Relaxed structures: GeSi3

One point defect at a time was put into GeSi3: Si vacancy (site 3 of 6); Si vacancy (site 4 of 6); Ge vacancy (site 2 of 2). The perfect cell has 32 atoms. Its lattice was held, and the atoms relaxed.

GeSi3 (P3m1), relaxed in PBEsol (GPAW):
{"group": "P3m1", "cell": {"a": 3.872, "c": 12.785}, "sites": [["Ge", "1b", "1/3", "2/3", 0.2202], ["Ge", "1c", "2/3", "1/3", 0.9667], ["Si", "1b", "1/3", "2/3", 0.0315], ["Si", "1b", "1/3", "2/3", 0.5314], ["Si", "1b", "1/3", "2/3", 0.717], ["Si", "1c", "2/3", "1/3", 0.2854], ["Si", "1c", "2/3", "1/3", 0.4704], ["Si", "1c", "2/3", "1/3", 0.7775]]}

GeSi3 (P3m1), relaxed in OFR2 (VASP):
{"group": "P3m1", "cell": {"a": 3.857, "c": 12.743}, "sites": [["Ge", "1a", 0, 0, 0.967], ["Ge", "1c", "2/3", "1/3", 0.2199], ["Si", "1a", 0, 0, 0.285], ["Si", "1a", 0, 0, 0.4701], ["Si", "1a", 0, 0, 0.778], ["Si", "1c", "2/3", "1/3", 0.0315], ["Si", "1c", "2/3", "1/3", 0.5314], ["Si", "1c", "2/3", "1/3", 0.7171]]}

A neutral Si vacancy (site 3 of 6) in GeSi3 (P3m1), 32-atom cell, relaxed in PBEsol (GPAW):
{"group": "P3m1", "cell": {"a": 7.744, "c": 12.785}, "sites": [["Ge", "1a", 0, 0, 0.9629], ["Ge", "1b", "1/3", "2/3", 0.2171], ["Ge", "3d", 0.317, 0.1585, 0.2287], ["Ge", "3d", 0.5017, 0.0035, 0.9684], ["Si", "1a", 0, 0, 0.3291], ["Si", "1a", 0, 0, 0.7728], ["Si", "1b", "1/3", "2/3", 0.0285], ["Si", "1b", "1/3", "2/3", 0.5331], ["Si", "1b", "1/3", "2/3", 0.7194], ["Si", "3d", 0.0005, 0.5002, 0.2826], ["Si", "3d", 0.0039, 0.5019, 0.4666], ["Si", "3d", 0.3276, 0.1638, 0.036], ["Si", "3d", 0.332, 0.166, 0.5216], ["Si", "3d", 0.3331, 0.1665, 0.7093], ["Si", "3d", 0.5017, 0.0034, 0.7758]]}

A neutral Si vacancy (site 3 of 6) in GeSi3 (P3m1), 32-atom cell, relaxed in OFR2 (VASP):
{"group": "P3m1", "cell": {"a": 7.714, "c": 12.743}, "sites": [["Ge", "1a", 0, 0, 0.9627], ["Ge", "1b", "1/3", "2/3", 0.218], ["Ge", "3d", 0.3186, 0.1593, 0.2247], ["Ge", "3d", 0.5009, 0.0018, 0.9692], ["Si", "1a", 0, 0, 0.3162], ["Si", "1a", 0, 0, 0.7725], ["Si", "1b", "1/3", "2/3", 0.0302], ["Si", "1b", "1/3", "2/3", 0.5334], ["Si", "1b", "1/3", "2/3", 0.7192], ["Si", "3d", 0.0065, 0.5032, 0.4635], ["Si", "3d", 0.329, 0.1645, 0.0339], ["Si", "3d", 0.3364, 0.1682, 0.7137], ["Si", "3d", 0.356, 0.178, 0.5288], ["Si", "3d", 0.5005, 0.001, 0.7789], ["Si", "3d", 0.5007, 0.0014, 0.2798]]}

A neutral Si vacancy (site 4 of 6) in GeSi3 (P3m1), 32-atom cell, relaxed in PBEsol (GPAW):
{"group": "P3m1", "cell": {"a": 7.744, "c": 12.785}, "sites": [["Ge", "1a", 0, 0, 0.2246], ["Ge", "1c", "2/3", "1/3", 0.9685], ["Ge", "3d", 0.0021, 0.501, 0.22], ["Ge", "3d", 0.1645, 0.3291, 0.9635], ["Si", "1a", 0, 0, 0.0346], ["Si", "1a", 0, 0, 0.6881], ["Si", "1c", "2/3", "1/3", 0.283], ["Si", "1c", "2/3", "1/3", 0.4683], ["Si", "1c", "2/3", "1/3", 0.7795], ["Si", "3d", 0.0002, 0.5001, 0.7203], ["Si", "3d", 0.0021, 0.501, 0.0294], ["Si", "3d", 0.1607, 0.3213, 0.7715], ["Si", "3d", 0.1677, 0.3354, 0.2908], ["Si", "3d", 0.1715, 0.343, 0.4757], ["Si", "3d", 0.5024, 0.0049, 0.536]]}

A neutral Si vacancy (site 4 of 6) in GeSi3 (P3m1), 32-atom cell, relaxed in r2SCAN (VASP) (doubtful: this method may have relaxed the cell to another structure than the given one):
{"group": "P3m1", "cell": {"a": 7.733, "c": 12.781}, "sites": [["Ge", "1a", 0, 0, 0.2324], ["Ge", "1c", "2/3", "1/3", 0.9673], ["Ge", "3d", 0.1644, 0.3288, 0.967], ["Ge", "3d", 0.5008, 0.0017, 0.2153], ["Si", "1a", 0, 0, 0.0397], ["Si", "1a", 0, 0, 0.6901], ["Si", "1c", "2/3", "1/3", 0.2825], ["Si", "1c", "2/3", "1/3", 0.4668], ["Si", "1c", "2/3", "1/3", 0.7801], ["Si", "3d", 0.0009, 0.5005, 0.0283], ["Si", "3d", 0.0041, 0.5021, 0.7273], ["Si", "3d", 0.1571, 0.3143, 0.7771], ["Si", "3d", 0.1713, 0.3426, 0.2839], ["Si", "3d", 0.2162, 0.4324, 0.4602], ["Si", "3d", 0.5072, 0.0144, 0.5442]]}

A neutral Si vacancy (site 4 of 6) in GeSi3 (P3m1), 32-atom cell, relaxed in OFR2 (VASP):
{"group": "P3m1", "cell": {"a": 7.714, "c": 12.743}, "sites": [["Ge", "1a", 0, 0, 0.2239], ["Ge", "1c", "2/3", "1/3", 0.9685], ["Ge", "3d", 0.0014, 0.5007, 0.2196], ["Ge", "3d", 0.1648, 0.3295, 0.9643], ["Si", "1a", 0, 0, 0.0342], ["Si", "1a", 0, 0, 0.6936], ["Si", "1c", "2/3", "1/3", 0.2833], ["Si", "1c", "2/3", "1/3", 0.4687], ["Si", "1c", "2/3", "1/3", 0.7798], ["Si", "3d", 0.0002, 0.5001, 0.7202], ["Si", "3d", 0.0015, 0.5008, 0.0297], ["Si", "3d", 0.1617, 0.3235, 0.7731], ["Si", "3d", 0.1677, 0.3354, 0.2892], ["Si", "3d", 0.173, 0.3459, 0.4738], ["Si", "3d", 0.5021, 0.0043, 0.5357]]}

A neutral Ge vacancy (site 2 of 2) in GeSi3 (P3m1), 32-atom cell, relaxed in PBEsol (GPAW):
{"group": "P3m1", "cell": {"a": 7.744, "c": 12.785}, "sites": [["Ge", "1b", "1/3", "2/3", 0.2218], ["Ge", "3d", 0.3313, 0.1657, 0.2136], ["Ge", "3d", 0.5001, 0.0001, 0.9667], ["Si", "1a", 0, 0, 0.2847], ["Si", "1a", 0, 0, 0.4703], ["Si", "1a", 0, 0, 0.799], ["Si", "1b", "1/3", "2/3", 0.0321], ["Si", "1b", "1/3", "2/3", 0.5296], ["Si", "1b", "1/3", "2/3", 0.7157], ["Si", "3d", 0.0013, 0.5007, 0.7777], ["Si", "3d", 0.3127, 0.1564, 0.0224], ["Si", "3d", 0.3269, 0.1635, 0.7235], ["Si", "3d", 0.3305, 0.1652, 0.5345], ["Si", "3d", 0.5008, 0.0017, 0.4713], ["Si", "3d", 0.5014, 0.0028, 0.2834]]}

A neutral Ge vacancy (site 2 of 2) in GeSi3 (P3m1), 32-atom cell, relaxed in r2SCAN (VASP):
{"group": "P3m1", "cell": {"a": 7.733, "c": 12.781}, "sites": [["Ge", "1b", "1/3", "2/3", 0.2216], ["Ge", "3d", 0.004, 0.502, 0.9634], ["Ge", "3d", 0.3343, 0.1672, 0.2163], ["Si", "1a", 0, 0, 0.283], ["Si", "1a", 0, 0, 0.4689], ["Si", "1a", 0, 0, 0.797], ["Si", "1b", "1/3", "2/3", 0.0331], ["Si", "1b", "1/3", "2/3", 0.5306], ["Si", "1b", "1/3", "2/3", 0.716], ["Si", "3d", 0.3252, 0.1626, 0.7213], ["Si", "3d", 0.3309, 0.1655, 0.5335], ["Si", "3d", 0.3368, 0.1684, 0.0276], ["Si", "3d", 0.5001, 0.0002, 0.7756], ["Si", "3d", 0.5004, 0.0008, 0.4714], ["Si", "3d", 0.5006, 0.0013, 0.2851]]}

A neutral Ge vacancy (site 2 of 2) in GeSi3 (P3m1), 32-atom cell, relaxed in OFR2 (VASP):
{"group": "P3m1", "cell": {"a": 7.714, "c": 12.743}, "sites": [["Ge", "1b", "1/3", "2/3", 0.2214], ["Ge", "3d", 0.0029, 0.5014, 0.9643], ["Ge", "3d", 0.3333, 0.1667, 0.2152], ["Si", "1a", 0, 0, 0.2837], ["Si", "1a", 0, 0, 0.4696], ["Si", "1a", 0, 0, 0.7983], ["Si", "1b", "1/3", "2/3", 0.0327], ["Si", "1b", "1/3", "2/3", 0.5303], ["Si", "1b", "1/3", "2/3", 0.7158], ["Si", "3d", 0.0003, 0.5002, 0.7764], ["Si", "3d", 0.3257, 0.1629, 0.7222], ["Si", "3d", 0.328, 0.164, 0.0257], ["Si", "3d", 0.3309, 0.1654, 0.5341], ["Si", "3d", 0.5005, 0.0011, 0.4714], ["Si", "3d", 0.5009, 0.0017, 0.2845]]}
